Relaxed structures: Cu2SbTe

In Cu2SbTe, every Cu atom was replaced by Zn, Ag or Au. Each began in the structure of Cu2SbTe, and the atoms and the lattice relaxed within its symmetry.

Cu2SbTe (P-6m2), relaxed in PBEsol (our DFT code):
{"group": "P-6m2", "cell": {"a": 4.163, "c": 5.155}, "sites": [["Cu", "2i", "2/3", "1/3", 0.2448], ["Sb", "1a", 0, 0, 0], ["Te", "1d", "1/3", "2/3", 0.5]]}

Cu2SbTe (P-6m2), relaxed in WC (Quantum ESPRESSO):
{"group": "P-6m2", "cell": {"a": 4.175, "c": 5.154}, "sites": [["Cu", "2i", "2/3", "1/3", 0.2441], ["Sb", "1a", 0, 0, 0], ["Te", "1d", "1/3", "2/3", 0.5]]}

Cu2SbTe (P-6m2), relaxed in mBEEF (VASP):
{"group": "P-6m2", "cell": {"a": 4.171, "c": 5.112}, "sites": [["Cu", "2i", "2/3", "1/3", 0.2447], ["Sb", "1a", 0, 0, 0], ["Te", "1d", "1/3", "2/3", 0.5]]}

Cu2SbTe (P-6m2), relaxed in r2SCAN+SOC (our DFT code):
{"group": "P-6m2", "cell": {"a": 4.179, "c": 5.283}, "sites": [["Cu", "2i", "2/3", "1/3", 0.2417], ["Sb", "1a", 0, 0, 0], ["Te", "1d", "1/3", "2/3", 0.5]]}

Cu2SbTe (P-6m2), relaxed in HSE06 (our DFT code):
{"group": "P-6m2", "cell": {"a": 4.197, "c": 5.268}, "sites": [["Cu", "2i", "2/3", "1/3", 0.2443], ["Sb", "1a", 0, 0, 0], ["Te", "1d", "1/3", "2/3", 0.5]]}

Zn2SbTe (P-6m2), relaxed in PBEsol (our DFT code):
{"group": "P-6m2", "cell": {"a": 3.827, "c": 7.024}, "sites": [["Sb", "1a", 0, 0, 0], ["Te", "1d", "1/3", "2/3", 0.5], ["Zn", "2i", "2/3", "1/3", 0.2544]]}

Zn2SbTe (P-6m2), relaxed in WC (Quantum ESPRESSO):
{"group": "P-6m2", "cell": {"a": 3.829, "c": 7.031}, "sites": [["Sb", "1a", 0, 0, 0], ["Te", "1d", "1/3", "2/3", 0.5], ["Zn", "2i", "2/3", "1/3", 0.2534]]}

Zn2SbTe (P-6m2), relaxed in r2SCAN+SOC (our DFT code):
{"group": "P-6m2", "cell": {"a": 3.901, "c": 7.013}, "sites": [["Sb", "1a", 0, 0, 0], ["Te", "1d", "1/3", "2/3", 0.5], ["Zn", "2i", "2/3", "1/3", 0.2545]]}

Zn2SbTe (P-6m2), relaxed in HSE06 (our DFT code):
{"group": "P-6m2", "cell": {"a": 3.901, "c": 7.069}, "sites": [["Sb", "1a", 0, 0, 0], ["Te", "1d", "1/3", "2/3", 0.5], ["Zn", "2i", "2/3", "1/3", 0.2605]]}

Ag2SbTe (P-6m2), relaxed in PBEsol (our DFT code):
{"group": "P-6m2", "cell": {"a": 4.392, "c": 5.632}, "sites": [["Ag", "2i", "2/3", "1/3", 0.2463], ["Sb", "1a", 0, 0, 0], ["Te", "1d", "1/3", "2/3", 0.5]]}

Ag2SbTe (P-6m2), relaxed in WC (Quantum ESPRESSO):
{"group": "P-6m2", "cell": {"a": 4.404, "c": 5.644}, "sites": [["Ag", "2i", "2/3", "1/3", 0.2459], ["Sb", "1a", 0, 0, 0], ["Te", "1d", "1/3", "2/3", 0.5]]}

Ag2SbTe (P-6m2), relaxed in mBEEF (VASP):
{"group": "P-6m2", "cell": {"a": 4.387, "c": 5.705}, "sites": [["Ag", "2i", "2/3", "1/3", 0.2455], ["Sb", "1a", 0, 0, 0], ["Te", "1d", "1/3", "2/3", 0.5]]}

Ag2SbTe (P-6m2), relaxed in r2SCAN+SOC (our DFT code):
{"group": "P-6m2", "cell": {"a": 4.433, "c": 5.768}, "sites": [["Ag", "2i", "2/3", "1/3", 0.2445], ["Sb", "1a", 0, 0, 0], ["Te", "1d", "1/3", "2/3", 0.5]]}

Ag2SbTe (P-6m2), relaxed in HSE06 (our DFT code):
{"group": "P-6m2", "cell": {"a": 4.429, "c": 5.752}, "sites": [["Ag", "2i", "2/3", "1/3", 0.246], ["Sb", "1a", 0, 0, 0], ["Te", "1d", "1/3", "2/3", 0.5]]}

Au2SbTe (P-6m2), unstable to distortion according to a learned potential, relaxed in PBEsol (our DFT code) (doubtful: two programs disagree under PBEsol):
{"group": "P-6m2", "cell": {"a": 4.431, "c": 5.56}, "sites": [["Au", "2i", "2/3", "1/3", 0.2469], ["Sb", "1a", 0, 0, 0], ["Te", "1d", "1/3", "2/3", 0.5]]}

Au2SbTe (P-6m2), unstable to distortion according to a learned potential, relaxed in WC (Quantum ESPRESSO):
{"group": "P-6m2", "cell": {"a": 4.442, "c": 5.579}, "sites": [["Au", "2i", "2/3", "1/3", 0.2465], ["Sb", "1a", 0, 0, 0], ["Te", "1d", "1/3", "2/3", 0.5]]}

Au2SbTe (P-6m2), unstable to distortion according to a learned potential, relaxed in r2SCAN+SOC (our DFT code):
{"group": "P-6m2", "cell": {"a": 4.45, "c": 5.65}, "sites": [["Au", "2i", "2/3", "1/3", 0.2453], ["Sb", "1a", 0, 0, 0], ["Te", "1d", "1/3", "2/3", 0.5]]}

Au2SbTe (P-6m2), unstable to distortion according to a learned potential, relaxed in HSE06 (our DFT code):
{"group": "P-6m2", "cell": {"a": 4.437, "c": 5.67}, "sites": [["Au", "2i", "2/3", "1/3", 0.2457], ["Sb", "1a", 0, 0, 0], ["Te", "1d", "1/3", "2/3", 0.5]]}

Au2SbTe (P-6m2), held on the lattice of Cu2SbTe, relaxed in r2SCAN (our DFT code):
{"group": "P-6m2", "cell": {"a": 4.179, "c": 5.275}, "sites": [["Au", "2i", "2/3", "1/3", 0.2475], ["Sb", "1a", 0, 0, 0], ["Te", "1d", "1/3", "2/3", 0.5]]}

Au2SbTe (P-6m2), held on the lattice of Cu2SbTe, relaxed in PBEsol (our DFT code):
{"group": "P-6m2", "cell": {"a": 4.163, "c": 5.155}, "sites": [["Au", "2i", "2/3", "1/3", 0.2483], ["Sb", "1a", 0, 0, 0], ["Te", "1d", "1/3", "2/3", 0.5]]}

Au2SbTe (P-6m2), held on the lattice of Cu2SbTe, relaxed in WC (Quantum ESPRESSO):
{"group": "P-6m2", "cell": {"a": 4.175, "c": 5.153}, "sites": [["Au", "2i", "2/3", "1/3", 0.2479], ["Sb", "1a", 0, 0, 0], ["Te", "1d", "1/3", "2/3", 0.5]]}

Au2SbTe (P-6m2), held on the lattice of Cu2SbTe, relaxed in r2SCAN+SOC (our DFT code):
{"group": "P-6m2", "cell": {"a": 4.179, "c": 5.283}, "sites": [["Au", "2i", "2/3", "1/3", 0.2475], ["Sb", "1a", 0, 0, 0], ["Te", "1d", "1/3", "2/3", 0.5]]}

Au2SbTe (P-6m2), held on the lattice of Cu2SbTe, relaxed in HSE06 (our DFT code):
{"group": "P-6m2", "cell": {"a": 4.197, "c": 5.268}, "sites": [["Au", "2i", "2/3", "1/3", 0.2477], ["Sb", "1a", 0, 0, 0], ["Te", "1d", "1/3", "2/3", 0.5]]}
